Relaxed structures: K2Mn3S4

One point defect at a time was put into K2Mn3S4: S vacancy (site 2 of 2); Mn vacancy (site 2 of 2); H interstitial. The perfect cell has 36 atoms. Its lattice was held, and the atoms relaxed.

K2Mn3S4 (P2/c), spin-polarized, not the ground state, relaxed in r2SCAN:
{"group": "P2/c", "cell": {"a": 7.29, "b": 6.005, "c": 11.025, "beta": 112.19}, "sites": [["K", "2a", 0, 0, 0], ["K", "2e", 0, 0.4987, 0.25], ["Mn", "2f", 0.5, 0.2493, 0.75], ["Mn", "4g", 0.4992, 0.25, 0.0313], ["S", "4g", 0.2894, 0.4654, 0.5625], ["S", "4g", 0.2895, 0.0328, 0.8321]]}

K2Mn3S4 (P2/c), spin-polarized, not the ground state, relaxed in PBEsol:
{"group": "P2/c", "cell": {"a": 7.155, "b": 5.917, "c": 10.904, "beta": 112.36}, "sites": [["K", "2a", 0, 0, 0], ["K", "2e", 0, 0.4971, 0.25], ["Mn", "2f", 0.5, 0.2493, 0.75], ["Mn", "4g", 0.4991, 0.25, 0.0302], ["S", "4g", 0.2884, 0.4658, 0.5626], ["S", "4g", 0.2885, 0.0324, 0.8316]]}

K2Mn3S4 (P2/c), spin-polarized, not the ground state, relaxed in r2SCAN+rVV10:
{"group": "P2/c", "cell": {"a": 7.22, "b": 5.951, "c": 10.936, "beta": 112.17}, "sites": [["K", "2a", 0, 0, 0], ["K", "2e", 0, 0.4945, 0.25], ["Mn", "2f", 0.5, 0.2494, 0.75], ["Mn", "4g", 0.499, 0.2499, 0.0319], ["S", "4g", 0.2858, 0.4662, 0.5623], ["S", "4g", 0.2859, 0.0319, 0.8307]]}

A neutral S vacancy (site 2 of 2) in K2Mn3S4 (P2/c), 36-atom cell, spin-polarized, not the ground state, relaxed in r2SCAN:
35
Lattice="-7.2898 6.0049 -0.014 -7.2898 -6.0049 -0.014 3.1059 0 10.2141" pbc="T T T"
K -7.326 5.891 0.017
Mn -11.054 -1.526 0.347
Mn -3.86 -1.797 0.449
S -5.404 2.744 0.623
S -2.85 0.067 1.732
S -10.097 0.174 1.75
Mn -4.624 -4.22 2.305
K -8.341 2.987 2.519
K -8.461 -2.971 2.628
Mn -4.682 1.436 2.55
S -6.461 -5.665 3.229
S -6.596 0.206 3.398
S -3.923 -3.126 4.413
S -3.966 2.817 4.434
Mn -5.608 4.582 4.678
Mn -5.611 -1.461 4.813
K -9.41 0.039 5.066
K -2.084 -0.019 5.077
Mn -5.837 -4.452 5.296
Mn -5.886 1.546 5.417
S -7.524 3.289 5.663
S -7.526 -2.787 5.773
S -12.239 -0.153 6.74
S -4.933 -0.159 6.835
K -3.141 -3.046 7.616
K -3.126 3.045 7.628
Mn -6.784 -1.495 7.701
Mn 0.506 -1.504 7.665
S -1.419 -0.399 8.642
S -8.652 -0.159 8.566
S -5.953 3.183 9.516
S -6.021 -2.859 9.594
Mn -0.39 1.378 9.921
Mn -7.57 1.497 9.954
K -4.224 0.122 10.171

A neutral S vacancy (site 2 of 2) in K2Mn3S4 (P2/c), 36-atom cell, spin-polarized, not the ground state, relaxed in PBEsol:
35
Lattice="-7.1549 5.9167 0.0078 -7.1549 -5.9167 0.0078 3.0181 0 10.0806" pbc="T T T"
K -7.197 5.824 0.031
Mn -10.837 -1.535 0.323
Mn -3.582 -1.757 0.455
S -5.32 2.692 0.607
S -9.886 0.123 1.714
S -2.807 0.076 1.775
Mn -11.572 1.585 2.393
Mn -4.629 1.438 2.531
K -8.155 2.912 2.506
K -8.341 -2.913 2.629
S -6.357 -5.538 3.184
S -6.516 0.217 3.362
S -3.9 -3 4.274
S -3.93 2.819 4.375
Mn -5.557 4.553 4.652
Mn -5.578 -1.406 4.805
K -2.077 -0.008 5.014
K -9.246 0.028 5.07
Mn -5.742 -4.35 5.228
Mn -5.797 1.548 5.347
S -7.422 3.26 5.615
S -7.425 -2.734 5.758
S -12.068 -0.116 6.699
S -4.868 -0.127 6.775
K -3.126 -3.001 7.498
K -3.102 3.016 7.533
Mn -6.679 4.417 7.59
Mn -6.681 -1.449 7.65
S -8.538 -0.131 8.486
S -1.417 -0.484 8.629
S -5.87 3.086 9.414
S -5.932 -2.857 9.474
Mn -0.419 1.333 9.825
Mn -7.466 1.451 9.845
K -4.168 0.102 10.045

A neutral S vacancy (site 2 of 2) in K2Mn3S4 (P2/c), 36-atom cell, spin-polarized, not the ground state, relaxed in r2SCAN+rVV10:
35
Lattice="-7.2205 5.9509 -0.0131 -7.2205 -5.9509 -0.0131 3.0753 0 10.1332" pbc="T T T"
K -7.258 5.858 0
Mn -3.849 -1.781 0.444
Mn -10.955 -1.513 0.354
S -5.376 2.721 0.618
S -2.809 0.055 1.725
S -9.995 0.173 1.751
Mn -4.597 -4.174 2.275
Mn -4.637 1.419 2.532
K -8.261 2.993 2.493
K -8.365 -2.918 2.606
S -6.423 -5.62 3.189
S -6.554 0.194 3.359
S -3.864 -3.097 4.373
S -3.905 2.793 4.404
Mn -5.551 4.539 4.633
Mn -5.552 -1.448 4.776
K -9.316 0.04 5.039
K -2.056 -0.001 5.048
Mn -5.781 -4.414 5.255
Mn -5.835 1.53 5.383
S -7.477 3.255 5.615
S -7.476 -2.772 5.733
S -12.104 -0.147 6.701
S -4.865 -0.152 6.798
K -3.109 -3.045 7.563
Mn -6.714 -1.486 7.646
Mn 0.499 -1.488 7.603
K -3.099 2.984 7.574
S -8.59 -0.158 8.481
S -1.429 -0.383 8.554
S -5.881 3.156 9.443
S -5.934 -2.837 9.53
Mn -0.382 1.365 9.836
Mn -7.492 1.476 9.86
K -4.188 0.109 10.106

A neutral Mn vacancy (site 2 of 2) in K2Mn3S4 (P2/c), 36-atom cell, spin-polarized, not the ground state, relaxed in r2SCAN:
35
Lattice="-7.2898 6.0049 -0.014 -7.2898 -6.0049 -0.014 3.1059 0 10.2141" pbc="T T T"
K -7.282 5.928 -0.013
Mn -11.093 -1.495 0.337
Mn -3.826 -1.505 0.377
S -5.427 2.754 0.563
S -5.466 -3.217 0.711
S -2.819 0.262 1.649
S -10.174 0.199 1.746
Mn -4.688 1.514 2.509
K -8.3 -3.062 2.584
K -8.252 3.087 2.584
Mn -4.774 -4.506 2.732
S 0.749 0.003 3.18
S -6.481 0.181 3.382
S -3.777 -3.012 4.251
S -4.005 2.83 4.395
Mn -5.607 -1.652 4.8
Mn -5.604 4.669 4.849
K -9.402 0.077 5.05
K -1.93 0.015 5.123
Mn -5.825 1.494 5.363
S -7.606 -2.582 5.694
S -7.447 3.208 5.79
S -4.929 -0.225 6.782
S -4.834 5.636 6.878
K -3.388 -3.205 7.509
Mn -6.848 -1.453 7.593
K -3.069 3.035 7.554
Mn -6.703 4.479 7.698
S -1.337 -0.265 8.524
S -8.649 -0.152 8.566
S -6.093 -2.737 9.531
S -6.096 3.188 9.667
Mn -0.393 1.499 9.829
Mn -7.76 1.516 10.009
K -4.231 0.009 10.167

A neutral Mn vacancy (site 2 of 2) in K2Mn3S4 (P2/c), 36-atom cell, spin-polarized, not the ground state, relaxed in PBEsol:
35
Lattice="-7.1549 5.9167 0.0078 -7.1549 -5.9167 0.0078 3.0181 0 10.0806" pbc="T T T"
K -7.147 5.847 0.008
Mn -10.883 -1.475 0.352
Mn -3.754 -1.485 0.372
S -5.332 2.713 0.571
S -5.37 -3.171 0.715
S -2.77 0.255 1.64
S -9.992 0.196 1.755
Mn -4.61 1.492 2.492
K -8.151 -3.008 2.58
K -8.106 3.045 2.579
Mn -4.694 -4.438 2.708
S 0.724 0.008 3.14
S -6.372 0.174 3.359
S -3.717 -2.97 4.21
S -3.944 2.791 4.352
Mn -5.514 -1.627 4.768
Mn -5.524 4.6 4.815
K -9.247 0.071 5.017
K -1.903 0.026 5.068
Mn -5.729 1.47 5.304
S -7.481 -2.55 5.657
S -7.324 3.16 5.739
S -4.853 -0.222 6.71
S -4.772 5.557 6.818
K -3.345 -3.153 7.425
Mn -6.738 -1.429 7.521
K -3.038 2.985 7.473
Mn -6.603 4.406 7.625
S -1.34 -0.265 8.422
S -8.515 -0.151 8.479
S -6.008 -2.7 9.431
S -6.008 3.139 9.567
Mn -0.421 1.474 9.722
Mn -7.652 1.493 9.918
K -4.186 0.011 10.059

A neutral Mn vacancy (site 2 of 2) in K2Mn3S4 (P2/c), 36-atom cell, spin-polarized, not the ground state, relaxed in r2SCAN+rVV10:
35
Lattice="-7.2205 5.9509 -0.0131 -7.2205 -5.9509 -0.0131 3.0753 0 10.1332" pbc="T T T"
Mn -10.996 -1.485 0.345
Mn -3.789 -1.494 0.382
S -5.403 2.726 0.556
S -5.432 -3.189 0.702
S -2.774 0.255 1.65
S -10.056 0.192 1.747
Mn -4.649 1.493 2.492
K -8.232 -3 2.564
K -8.161 3.067 2.551
Mn -4.726 -4.465 2.714
S 0.721 0.004 3.128
S -6.441 0.157 3.351
S -3.706 -2.984 4.218
S -3.955 2.815 4.364
Mn -5.548 -1.658 4.767
Mn -5.556 4.641 4.803
K -9.306 0.067 5.032
K -1.909 0.055 5.08
Mn -5.779 1.477 5.328
S -7.531 -2.623 5.661
S -7.402 3.179 5.741
S -4.866 -0.224 6.743
S -4.798 5.634 6.819
K -3.302 -3.157 7.458
Mn -6.777 -1.466 7.539
K -3.074 2.992 7.508
Mn -6.647 4.453 7.631
S -1.358 -0.266 8.449
S -8.58 -0.156 8.478
S -6.011 -2.724 9.475
S -6.012 3.157 9.578
Mn -0.393 1.481 9.745
Mn -7.679 1.498 9.921
K -4.193 0.003 10.097
K -4.149 5.91 10.097

A neutral H interstitial in K2Mn3S4 (P2/c), 36-atom cell, spin-polarized, not the ground state, relaxed in r2SCAN:
37
Lattice="-7.2898 6.0049 -0.014 -7.2898 -6.0049 -0.014 3.1059 0 10.2141" pbc="T T T"
K -7.281 -0.041 -0.006
Mn -3.727 -1.574 0.238
Mn -11.1 -1.605 0.329
S -5.419 -3.236 0.568
S -5.342 2.603 0.85
S -10.114 0.149 1.659
S -2.714 0.084 1.652
K -8.377 -3.013 2.524
Mn -11.959 1.489 2.482
K -8.297 3.036 2.489
Mn -4.627 1.064 2.737
S -6.795 0.239 3.403
S 0.749 0.19 3.351
H -4.298 -0.326 3.816
S -3.931 -3.181 4.397
S -3.967 2.702 4.476
Mn -5.458 -1.348 4.611
Mn -5.578 4.475 4.715
K -9.423 -0.047 5.113
K -2.018 0.017 5.151
Mn -5.834 -4.475 5.347
Mn -5.932 1.514 5.473
S -7.405 -2.698 5.589
S -7.563 3.244 5.698
S -12.19 -0.196 6.734
S -4.921 -0.19 6.82
K -3.149 -2.964 7.604
Mn -6.764 -1.544 7.612
Mn -6.755 4.505 7.601
K -3.125 2.907 7.695
S -8.687 -0.323 8.498
S -1.346 -0.211 8.472
S -6.035 -2.851 9.535
S -6.008 3.129 9.474
Mn -7.683 1.419 9.823
Mn -0.39 1.441 9.941
K -4.185 -5.939 10.113

A neutral H interstitial in K2Mn3S4 (P2/c), 36-atom cell, spin-polarized, not the ground state, relaxed in PBEsol:
37
Lattice="-7.1549 5.9167 0.0078 -7.1549 -5.9167 0.0078 3.0181 0 10.0806" pbc="T T T"
K -7.144 -0.044 0.019
Mn -10.903 -1.586 0.337
Mn -3.658 -1.55 0.251
S -5.324 -3.195 0.572
S -5.241 2.562 0.875
S -9.933 0.14 1.661
S -2.664 0.074 1.658
K -8.237 -2.959 2.52
Mn -11.742 1.464 2.483
K -8.152 3.002 2.491
Mn -4.554 1.034 2.729
S 0.728 0.183 3.307
S -6.698 0.233 3.36
H -4.205 -0.326 3.774
S -3.871 -3.122 4.337
S -3.909 2.67 4.419
Mn -5.375 -1.311 4.579
Mn -5.493 4.41 4.7
K -9.268 -0.043 5.077
K -1.98 0.034 5.109
Mn -5.733 -4.395 5.276
Mn -5.833 1.478 5.385
S -7.289 -2.66 5.55
S -7.436 3.19 5.662
S -11.993 -0.178 6.692
S -4.845 -0.183 6.75
K -3.116 -2.926 7.513
Mn -6.656 -1.517 7.533
Mn -6.651 4.439 7.538
K -3.088 2.855 7.607
S -8.553 -0.317 8.414
S -1.347 -0.21 8.382
S -5.958 -2.812 9.435
S -5.923 3.083 9.381
Mn -7.572 1.398 9.73
Mn -0.416 1.412 9.851
K -4.144 -5.858 10.003

A neutral H interstitial in K2Mn3S4 (P2/c), 36-atom cell, spin-polarized, not the ground state, relaxed in r2SCAN+rVV10:
37
Lattice="-7.2205 5.9509 -0.0131 -7.2205 -5.9509 -0.0131 3.0753 0 10.1332" pbc="T T T"
K -7.21 -0.043 -0.011
Mn -3.694 -1.554 0.245
Mn -10.998 -1.585 0.331
S -5.391 -3.196 0.568
S -5.315 2.587 0.837
S -2.666 0.089 1.649
S -10 0.146 1.663
K -8.295 -2.964 2.5
Mn -11.849 1.476 2.468
K -8.225 3.023 2.474
Mn -4.588 1.058 2.707
S 0.718 0.183 3.311
S -6.747 0.229 3.358
H -4.251 -0.32 3.782
S -3.875 -3.154 4.372
S -3.906 2.684 4.435
Mn -5.412 -1.341 4.571
Mn -5.525 4.434 4.672
K -9.337 -0.042 5.072
K -2 0.021 5.111
Mn -5.788 -4.438 5.316
Mn -5.876 1.497 5.435
S -7.37 -2.684 5.55
S -7.516 3.204 5.653
S -12.058 -0.192 6.698
S -4.852 -0.187 6.779
K -3.12 -2.972 7.549
Mn -6.692 4.459 7.543
Mn -6.7 -1.527 7.552
K -3.08 2.863 7.627
S -8.622 -0.307 8.418
S -1.352 -0.204 8.392
S -5.924 3.101 9.408
S -5.953 -2.824 9.462
Mn -7.605 1.412 9.744
Mn -0.381 1.432 9.852
K -4.141 -5.906 10.043
